Relaxed structures: Sr2Ca2Au

One point defect at a time was put into Sr2Ca2Au: Ca vacancy (site 2 of 2); Au vacancy. The perfect cell has 30 atoms. Its lattice was held, and the atoms relaxed.

Sr2Ca2Au (C2/m), relaxed in r2SCAN:
{"group": "C2/m", "cell": {"a": 8.39, "b": 13.651, "c": 8.149, "beta": 117.61}, "sites": [["Au", "4g", 0, 0.3884, 0], ["Ca", "4i", 0.233, 0.5, 0.3678], ["Ca", "4i", 0.2453, 0.5, 0.8804], ["Sr", "8j", 0.0301, 0.2206, 0.7594]]}

A neutral Au vacancy in Sr2Ca2Au (C2/m), 30-atom cell, relaxed in r2SCAN:
{"group": "C2", "cell": {"a": 14.466, "b": 13.651, "c": 14.149, "beta": 117.38}, "sites": [["Au", "2b", 0, 0.7269, 0.5], ["Au", "4c", 0.1638, 0.4455, 0.8309], ["Au", "4c", 0.1769, 0.2238, 0.8428], ["Ca", "4c", 0.033, 0.3299, 0.2031], ["Ca", "4c", 0.0492, 0.8342, 0.7005], ["Ca", "4c", 0.122, 0.3281, 0.6304], ["Ca", "4c", 0.1316, 0.8387, 0.1366], ["Ca", "4c", 0.2048, 0.3369, 0.0371], ["Ca", "4c", 0.2057, 0.8268, 0.5292], ["Sr", "4c", 0.0685, 0.5542, 0.4012], ["Sr", "4c", 0.0715, 0.103, 0.4044], ["Sr", "4c", 0.0958, 0.0542, 0.9304], ["Sr", "4c", 0.0979, 0.6184, 0.9318], ["Sr", "4c", 0.2399, 0.6108, 0.7336], ["Sr", "4c", 0.2477, 0.5593, 0.2556]]}

A neutral Au vacancy in Sr2Ca2Au (C2/m), 30-atom cell, relaxed in PBEsol:
{"group": "C2", "cell": {"a": 14.208, "b": 13.457, "c": 13.938, "beta": 117.93}, "sites": [["Au", "2b", 0, 0.7258, 0.5], ["Au", "4c", 0.1636, 0.4462, 0.8308], ["Au", "4c", 0.1768, 0.2236, 0.843], ["Ca", "4c", 0.0345, 0.3288, 0.206], ["Ca", "4c", 0.0507, 0.8347, 0.7017], ["Ca", "4c", 0.1223, 0.3279, 0.6291], ["Ca", "4c", 0.1307, 0.8393, 0.1366], ["Ca", "4c", 0.2017, 0.3374, 0.038], ["Ca", "4c", 0.2056, 0.8266, 0.5289], ["Sr", "4c", 0.0674, 0.553, 0.4001], ["Sr", "4c", 0.0705, 0.103, 0.4039], ["Sr", "4c", 0.0971, 0.0527, 0.9314], ["Sr", "4c", 0.0986, 0.6206, 0.932], ["Sr", "4c", 0.2397, 0.6117, 0.7327], ["Sr", "4c", 0.247, 0.559, 0.2555]]}
